Relaxed structures: SrNi12B6

The amount of Au in SrNi12B6 was varied, by putting it in place of one Ni atom (3-fold site) in cells of 38 and 19 atoms. In each cell the atoms and the lattice relaxed.

SrNi12B6 (R-3m), relaxed in r2SCAN (our DFT code):
{"group": "R-3m", "cell": {"a": 9.517, "c": 7.368}, "sites": [["B", "18h", 0.0505, 0.5253, 0.2926], ["Ni", "18g", 0, 0.368, 0.5], ["Ni", "18h", 0.091, 0.1821, 0.3704], ["Sr", "3a", 0, 0, 0]]}

SrNi12B6 (R-3m), relaxed in PBEsol (our DFT code):
{"group": "R-3m", "cell": {"a": 9.477, "c": 7.34}, "sites": [["B", "18h", 0.0486, 0.5243, 0.2899], ["Ni", "18g", 0, 0.3684, 0.5], ["Ni", "18h", 0.0905, 0.181, 0.3685], ["Sr", "3a", 0, 0, 0]]}

SrNi12B6 (R-3m), relaxed in BEEF-vdW (VASP):
{"group": "R-3m", "cell": {"a": 9.627, "c": 7.467}, "sites": [["B", "18h", 0.0494, 0.5247, 0.2905], ["Ni", "18g", 0, 0.3685, 0.5], ["Ni", "18h", 0.0906, 0.1812, 0.369], ["Sr", "3a", 0, 0, 0]]}

SrNi12B6 (R-3m), relaxed in r2SCAN+SOC (our DFT code):
{"group": "R-3m", "cell": {"a": 9.517, "c": 7.368}, "sites": [["B", "18h", 0.0505, 0.5253, 0.2927], ["Ni", "18g", 0, 0.368, 0.5], ["Ni", "18h", 0.0911, 0.1821, 0.3704], ["Sr", "3a", 0, 0, 0]]}

SrNi12B6 (R-3m), relaxed in HSE06 (our DFT code):
{"group": "R-3m", "cell": {"a": 9.531, "c": 7.32}, "sites": [["B", "18h", 0.0532, 0.5266, 0.2913], ["Ni", "18g", 0, 0.3688, 0.5], ["Ni", "18h", 0.091, 0.182, 0.3696], ["Sr", "3a", 0, 0, 0]]}

Au substituting for Ni (3-fold site) in SrNi12B6 (R-3m), 4.17% Au, relaxed in r2SCAN (our DFT code):
38
Lattice="4.7776 -2.7583 4.9452 -4.7884 -2.7922 4.9367 -0.0239 -5.543 -4.9367" pbc="T T T"
Au 1.192 -6.245 -2.385
Ni -1.395 -6.357 -2.192
Ni -0.005 -3.949 -2.192
Ni -0.021 -7.085 -0.278
B -2.044 -6.71 -0.293
Ni -1.317 -4.796 -0.3
Ni 1.313 -4.775 -0.278
B -0.023 -3.21 -0.293
B 1.978 -6.699 -0.163
Ni -1.721 -7.977 1.237
Ni -3.014 -5.816 1.243
Ni 1.236 -2.857 1.237
Ni -1.283 -2.817 1.243
Ni 1.727 -8.037 1.262
Ni 3.012 -5.813 1.262
B -0.027 -8.758 2.195
B -2.788 -3.947 2.181
B 2.759 -3.933 2.195
Sr 0.009 -5.562 2.474
B 2.769 -7.155 2.771
B -2.653 -7.015 2.827
B -0.063 -2.53 2.827
Ni -1.276 -8.336 3.73
Ni 1.241 -8.32 3.719
Ni -3.056 -5.235 3.72
Ni 3.013 -5.25 3.719
Ni -1.806 -3.071 3.72
Ni 1.769 -3.062 3.73
B -0.014 -7.89 5.245
Ni -1.341 -6.323 5.201
Ni 1.296 -6.305 5.218
B -2.019 -4.391 5.222
B 2.014 -4.378 5.245
Ni -0.007 -4.013 5.201
Ni -0.025 -7.055 7.117
Ni -1.297 -4.808 7.087
Ni 1.285 -4.786 7.117
Sr -0.069 -5.517 9.799

Au substituting for Ni (3-fold site) in SrNi12B6 (R-3m), 4.17% Au, relaxed in PBEsol (our DFT code):
38
Lattice="4.7594 -2.7478 4.9248 -4.7671 -2.7754 4.9169 -0.02 -5.5162 -4.9169" pbc="T T T"
Au 1.193 -6.216 -2.379
Ni -1.377 -6.315 -2.198
Ni -0.007 -3.942 -2.198
Ni -0.014 -7.038 -0.266
B -2.045 -6.684 -0.311
Ni -1.3 -4.777 -0.281
Ni 1.301 -4.76 -0.266
B -0.021 -3.179 -0.311
B 2.001 -6.683 -0.199
Ni -1.707 -7.937 1.23
Ni -2.999 -5.791 1.237
Ni -1.271 -2.799 1.237
Ni 1.232 -2.845 1.23
Ni 1.725 -7.994 1.254
Ni 2.999 -5.789 1.254
B -0.019 -8.699 2.165
B -2.759 -3.935 2.153
B 2.737 -3.926 2.165
Sr 0.008 -5.532 2.467
B 2.741 -7.111 2.779
B -2.63 -6.98 2.83
B -0.058 -2.524 2.83
Ni -1.262 -8.297 3.715
Ni 1.238 -8.278 3.703
Ni -3.042 -5.204 3.707
Ni 3.001 -5.225 3.703
Ni -1.801 -3.055 3.707
Ni 1.767 -3.05 3.715
B -0.01 -7.869 5.245
Ni -1.32 -6.282 5.165
Ni 1.286 -6.27 5.184
B -2.032 -4.354 5.229
B 2.023 -4.349 5.245
Ni -0.007 -4.008 5.165
Ni -0.02 -7.012 7.104
Ni -1.281 -4.788 7.077
Ni 1.275 -4.768 7.104
Sr -0.066 -5.49 9.761

Au substituting for Ni (3-fold site) in SrNi12B6 (R-3m), 4.17% Au, relaxed in BEEF-vdW (VASP):
38
Lattice="4.837 -2.7927 5.013 -4.8428 -2.8201 5.0032 -0.0209 -5.604 -5.0032" pbc="T T T"
Au 1.209 -6.314 -2.436
Ni -1.404 -6.417 -2.232
Ni -0.008 -3.999 -2.232
Ni -0.011 -7.149 -0.28
B -2.071 -6.788 -0.312
Ni -1.32 -4.854 -0.292
Ni 1.322 -4.84 -0.28
B -0.021 -3.237 -0.312
B 2.025 -6.785 -0.189
Ni -1.725 -8.056 1.254
Ni 1.752 -8.121 1.28
Ni -3.045 -5.885 1.261
Ni 3.045 -5.881 1.28
Ni 1.251 -2.902 1.254
Ni -1.29 -2.845 1.261
B -0.019 -8.849 2.214
B -2.81 -3.994 2.198
B 2.79 -3.984 2.214
Sr 0.011 -5.622 2.51
B 2.794 -7.229 2.826
B -2.676 -7.093 2.876
B -0.059 -2.56 2.876
Ni -1.282 -8.429 3.783
Ni 1.257 -8.412 3.773
Ni -3.088 -5.288 3.774
Ni 3.05 -5.307 3.773
Ni -1.828 -3.106 3.774
Ni 1.795 -3.099 3.783
B -0.009 -7.989 5.335
Ni -1.341 -6.386 5.261
Ni 1.309 -6.372 5.282
B -2.054 -4.43 5.314
B 2.051 -4.422 5.335
Ni -0.004 -4.07 5.261
Ni -0.019 -7.127 7.226
Ni -1.303 -4.864 7.193
Ni 1.299 -4.845 7.226
Sr -0.072 -5.574 9.926

Au substituting for Ni (3-fold site) in SrNi12B6 (R-3m), 4.17% Au, relaxed in r2SCAN+SOC (our DFT code):
38
Lattice="4.7778 -2.7585 4.9451 -4.7885 -2.7914 4.9371 -0.0232 -5.5427 -4.9371" pbc="T T T"
Au 1.197 -6.247 -2.375
Ni -1.391 -6.354 -2.192
Ni -0.005 -3.952 -2.192
Ni -0.022 -7.085 -0.275
B -2.044 -6.709 -0.293
Ni -1.318 -4.795 -0.299
Ni 1.313 -4.773 -0.275
B -0.023 -3.209 -0.293
B 1.978 -6.698 -0.165
Ni -1.724 -7.979 1.236
Ni -3.015 -5.816 1.242
Ni 1.236 -2.852 1.236
Ni -1.283 -2.815 1.242
Ni 1.729 -8.036 1.261
Ni 3.013 -5.814 1.261
B -0.025 -8.757 2.193
B -2.788 -3.946 2.181
B 2.759 -3.934 2.193
Sr 0.008 -5.56 2.475
B 2.767 -7.154 2.771
B -2.656 -7.017 2.825
B -0.063 -2.525 2.825
Ni -1.275 -8.335 3.729
Ni 1.241 -8.32 3.719
Ni -3.055 -5.235 3.719
Ni 3.014 -5.249 3.719
Ni -1.805 -3.071 3.719
Ni 1.769 -3.062 3.729
B -0.013 -7.889 5.243
Ni -1.34 -6.322 5.201
Ni 1.296 -6.304 5.218
B -2.018 -4.391 5.22
B 2.014 -4.378 5.243
Ni -0.007 -4.012 5.201
Ni -0.024 -7.055 7.117
Ni -1.296 -4.808 7.088
Ni 1.286 -4.786 7.117
Sr -0.066 -5.518 9.801

Au substituting for Ni (3-fold site) in SrNi12B6 (R-3m), 4.17% Au, relaxed in HSE06 (our DFT code):
38
Lattice="4.7831 -2.7615 4.9222 -4.7942 -2.8033 4.9097 -0.0306 -5.5535 -4.9097" pbc="T T T"
Au 1.203 -6.266 -2.366
Ni -1.398 -6.369 -2.177
Ni -0.008 -3.962 -2.177
Ni -0.026 -7.107 -0.275
B -2.033 -6.71 -0.298
Ni -1.332 -4.802 -0.29
Ni 1.317 -4.781 -0.275
B -0.03 -3.241 -0.298
B 1.936 -6.689 -0.134
Ni -1.729 -7.979 1.235
Ni -3.023 -5.841 1.237
Ni 1.22 -2.87 1.235
Ni -1.278 -2.819 1.237
Ni 1.732 -8.045 1.26
Ni 3.008 -5.835 1.26
B -0.03 -8.803 2.175
B -2.812 -3.948 2.163
B 2.784 -3.93 2.175
Sr 0.006 -5.575 2.467
B 2.799 -7.187 2.766
B -2.681 -7.034 2.821
B -0.073 -2.518 2.821
Ni -1.273 -8.359 3.707
Ni 1.226 -8.343 3.703
Ni -3.058 -5.241 3.7
Ni 3.014 -5.247 3.703
Ni -1.814 -3.088 3.7
Ni 1.778 -3.075 3.707
B -0.02 -7.875 5.217
Ni -1.356 -6.346 5.168
Ni 1.302 -6.323 5.191
B -1.997 -4.418 5.194
B 1.985 -4.402 5.217
Ni -0.007 -4.01 5.168
Ni -1.303 -4.819 7.045
Ni -0.029 -7.078 7.082
Ni 1.29 -4.792 7.082
Sr -0.075 -5.528 9.746

Au substituting for Ni (3-fold site) in SrNi12B6 (R-3m), 8.33% Au, relaxed in r2SCAN (our DFT code):
19
Lattice="4.8366 2.8392 2.4868 -4.779 2.7592 2.4648 -0.0405 -5.6082 2.4868" pbc="T T T"
Au 1.222 -0.706 2.56
Ni -1.391 -0.85 2.74
B -1.947 1.124 2.734
Ni 0.041 1.629 2.74
B -0.064 -2.548 2.842
B 2.175 1.329 2.842
Ni -3.55 -0.128 3.725
Ni -1.664 3.138 3.725
Ni -1.812 -3.108 3.756
Ni 1.796 -3.054 3.757
Ni 3.543 -0.028 3.757
Ni 1.785 3.123 3.756
Ni -1.27 0.733 4.598
Ni -0.006 -1.553 4.662
B -2.011 -1.182 4.681
Ni 1.342 0.782 4.662
B 0.018 2.333 4.681
B 1.984 -1.145 4.813
Sr -0.021 0.012 7.352

Au substituting for Ni (3-fold site) in SrNi12B6 (R-3m), 8.33% Au, relaxed in PBEsol (our DFT code):
19
Lattice="4.8117 2.8159 2.4755 -4.7636 2.7503 2.4557 -0.0328 -5.575 2.4755" pbc="T T T"
Au 1.219 -0.704 2.546
Ni -1.373 -0.827 2.713
Ni 0.029 1.603 2.713
B -0.056 -2.541 2.846
B -1.978 1.142 2.757
B 2.172 1.319 2.846
Ni -1.807 -3.085 3.739
Ni 1.794 -3.044 3.741
Ni -3.534 -0.119 3.706
Ni 3.533 -0.031 3.741
Ni -1.664 3.12 3.706
Ni 1.768 3.108 3.739
B -2.016 -1.184 4.641
Ni -1.257 0.726 4.603
B 0.017 2.337 4.641
Ni -0.002 -1.532 4.655
Ni 1.326 0.768 4.655
B 2.007 -1.159 4.756
Sr -0.024 0.014 7.324

Au substituting for Ni (3-fold site) in SrNi12B6 (R-3m), 8.33% Au, relaxed in BEEF-vdW (VASP):
19
Lattice="4.8912 2.8613 2.5205 -4.8403 2.7945 2.4966 -0.0324 -5.6666 2.5205" pbc="T T T"
Au 1.239 -0.715 2.577
Ni -1.4 -0.845 2.764
B -1.996 1.152 2.795
Ni 0.032 1.635 2.764
B -0.058 -2.579 2.895
B 2.205 1.34 2.895
Ni -1.837 -3.136 3.811
Ni 1.825 -3.093 3.811
Ni -3.594 -0.137 3.776
Ni 3.591 -0.034 3.811
Ni -1.678 3.181 3.776
Ni 1.797 3.159 3.811
Ni 0.003 -1.556 4.727
B -2.037 -1.198 4.731
Ni -1.278 0.738 4.672
Ni 1.349 0.775 4.727
B 0.019 2.363 4.731
B 2.031 -1.173 4.857
Sr -0.03 0.017 7.445

Au substituting for Ni (3-fold site) in SrNi12B6 (R-3m), 8.33% Au, relaxed in r2SCAN+SOC (our DFT code):
19
Lattice="4.8344 2.8367 2.4867 -4.7787 2.759 2.4657 -0.0394 -5.6051 2.4867" pbc="T T T"
Au 1.226 -0.708 2.571
Ni -1.387 -0.846 2.741
B -1.951 1.126 2.737
Ni 0.039 1.624 2.741
B -0.063 -2.542 2.839
B 2.17 1.325 2.839
Ni -3.549 -0.122 3.723
Ni -1.669 3.134 3.723
Ni -1.81 -3.106 3.755
Ni 1.795 -3.054 3.756
Ni 3.542 -0.028 3.756
Ni 1.785 3.121 3.755
Ni -1.271 0.734 4.602
Ni -0.008 -1.554 4.665
B -2.012 -1.183 4.679
Ni 1.342 0.783 4.665
B 0.018 2.334 4.679
B 1.984 -1.146 4.81
Sr -0.019 0.011 7.356

Au substituting for Ni (3-fold site) in SrNi12B6 (R-3m), 8.33% Au, relaxed in HSE06 (our DFT code):
19
Lattice="4.8504 2.8552 2.4777 -4.7772 2.7581 2.4448 -0.0475 -5.6281 2.4777" pbc="T T T"
Au 1.241 -0.716 2.553
Ni -1.39 -0.863 2.726
B -1.902 1.098 2.709
Ni 0.053 1.635 2.726
B -0.078 -2.531 2.825
B 2.153 1.333 2.825
Ni -1.816 -3.136 3.738
Ni 1.8 -3.069 3.737
Ni -3.566 -0.15 3.707
Ni 3.558 -0.024 3.737
Ni 1.808 3.141 3.738
Ni -1.653 3.163 3.707
Ni -0.004 -1.57 4.637
B -1.988 -1.178 4.648
Ni -1.274 0.735 4.569
Ni 1.358 0.789 4.637
B 0.027 2.311 4.648
B 1.951 -1.127 4.821
Sr -0.02 0.011 7.315
